Computed properties of Cu2CdSnS2Te2 (C2)

Cu2CdSnS2Te2 was derived from Cu2CdSnS2Se2 (C2) by replacing Se by Te.

Method
We optimised the atoms and lattice with plane-wave r2SCAN in our DFT code, keeping the symmetry. For comparison we relaxed it with the hybrid HSE06 (our DFT code) and PBEsol (our DFT code).

Computing times, on virtual CPUs of a shared Intel Xeon server
Method | k-points | One run
r2SCAN (our DFT code) | 5×5×5 | 3.2 min on 2 CPUs
PBEsol (our DFT code) | 5×5×5 | 3.3 min on 1 CPU
TASK (VASP) | 5×5×5 | not given
r2SCANh (VASP) | 3×3×3 | not given
HSE06 (our DFT code) | 3×3×3 | 4 min on 1 CPU
One run is the wall time to compute the 8-atom cell from scratch, at fixed geometry with those k-points, plus any analysis of its bands, orbitals and charges, which differs between methods. Semilocal runs correct the energies, forces and stresses of HSE06 (our DFT code) for a coarse k-mesh, and a single run's time leaves them out.

Spin-orbit coupling is left out of the properties listed below, though the crystal holds Te. The formation energy's elemental references include the S8 molecule. The HSE06 k-mesh is coarse, which can put its gap about 0.05 eV off.

Structure
The crystal is monoclinic (C2). Its primitive cell in extended XYZ format, in Å:
8
Lattice="6.4783 -2.9492 0.0411 6.4783 2.9492 0.0411 -2.6368 0 5.3002" pbc="T T T"
S 7.22 1.461 2.129
S 3.1 1.461 3.254
Cu 1.398 -0.013 3.716
Cu 8.922 -0.013 1.666
Te 6.019 -1.429 4.769
Te 4.3 -1.429 0.614
Cd 6.478 2.777 0.041
Sn 5.16 0.185 2.691

Cd has 2 S at 2.58 and 2 Te at 2.82 Å; Cu has 2 S at 2.29 to 2.30 and 2 Te at 2.61 to 2.63 Å; Sn has 2 S at 2.49 and 2 Te at 2.77 Å.

Stability
At 0 K, r2SCAN finds no imaginary vibration at the zone centre.

Properties
Property | r2SCAN | HSE06 | PBEsol
Band gap (eV) | 0.24 | 0.97 | 0.05
Formation energy (eV/atom) | −0.385 | −0.422 | −0.287
Volume per atom (Å³) | 25.40 | 25.68 | 24.72
Bulk modulus (GPa) | n/a | n/a | 61
Harmonic-mean electron mass (m_e) | n/a | 0.115 | n/a
Harmonic-mean hole mass (m_e) | n/a | 0.27 | n/a

The r2SCAN gap is so narrow that the bands may be crossed or inverted.